Y3VO7 (C2221)

The starting structure is that of Er3TaO7 (C2221), with Ta replaced by V, and Er replaced by Y.

VASP relaxed the atoms and the lattice in PBE+U, with PBE PAW potentials (O, V_pv, Y_sv), a 520 eV cutoff, Gaussian smearing of 0.05 eV, U = 3.25 eV on V d and 4×4×3 k-points along the computed cell's own vectors. r2SCAN was run once at that geometry, with no U, from the same starting spins. The spins are collinear and spin–orbit coupling is left out, so no moment has an orbital part. An atom's moment is the part within a sphere round it, so the atoms' moments needn't add up to the cell's.

Computing times, on virtual CPUs of a shared server
Method | k-points | Work | Runs | Total CPU time
PBE+U (VASP) | 4×4×3 | 1 cell of 22 atoms, relaxed | 3 | 56 min
r2SCAN (VASP) | 4×4×3 | 1 cell of 22 atoms, fixed geometry | 1 | 46 min
A total includes any relaxation, mostly from another method's geometry, and further runs for band edges, spin states, other properties or references, whose cells and meshes can differ.

The PBE+U formation energy is against the pure elements, each relaxed by the same method but with no U on V. It includes the fitted corrections of Wang et al. (2021) that the Materials Project uses: −0.687 eV for each O and −1.700 eV for each V. In a test on known compounds, such values lay typically 0.05 eV per atom from measured enthalpies, and over 0.18 in one case of ten. It doesn't show whether the crystal is stable against other compounds.

Net spin moment of the 22-atom cell: PBE+U gives 0.00 μB, r2SCAN gives 0.01 μB
Formation energy: PBE+U gives −3.530 eV/atom
Volume: PBE+U gives 12.97 Å³ per atom

In PBE+U the state given has no atom with a moment of 0.1 μB or more, and a gap at the computed k-points. Its spins started with sizes of 3 μB on V. The crystal was first relaxed from a start with parallel spins, and one other pattern of signs was then tried at that geometry. That ended with much the same moments as the first. An order that wasn't tried may lie lower. The relaxation kept the symmetry of the atoms and their starting spins. Any distortions of under 0.02 Å were then averaged out.

The crystal is orthorhombic (C2221). Its 22-atom cell in POSCAR format:
Y3VO7
1.0
3.7622 -5.1863 0
3.7622 5.1863 0
0 0 7.3121
O V Y
14 2 6
Direct
0.0596 0.9404 0.25
0.0407 0.2915 0.4539
0.0757 0.3217 0.0215
0.3595 0.6405 0.25
0.3711 0.6289 0.75
0.3217 0.0757 0.9785
0.2915 0.0407 0.5461
0.7085 0.9593 0.0461
0.6783 0.9243 0.4785
0.6289 0.3711 0.25
0.6405 0.3595 0.75
0.9243 0.6783 0.5215
0.9593 0.7085 0.9539
0.9404 0.0596 0.75
0.0062 0.0062 0.5
0.9938 0.9938 0
0.0025 0.4599 0.7386
0.5401 0.9975 0.7614
0.5485 0.5485 0.5
0.4515 0.4515 0
0.4599 0.0025 0.2614
0.9975 0.5401 0.2386

Spin moments in μB, in the same order of atoms:
PBE+U: 0.00 0.00 0.00 0.00 0.00 0.00 0.00 0.00 0.00 0.00 0.00 0.00 0.00 0.00 0.00 0.00 0.00 0.00 0.00 0.00 0.00 0.00
r2SCAN: 0.00 0.00 0.00 0.00 0.00 0.00 0.00 0.00 0.00 0.00 0.00 0.00 0.00 0.00 0.00 0.00 0.00 0.00 0.00 0.00 0.00 0.00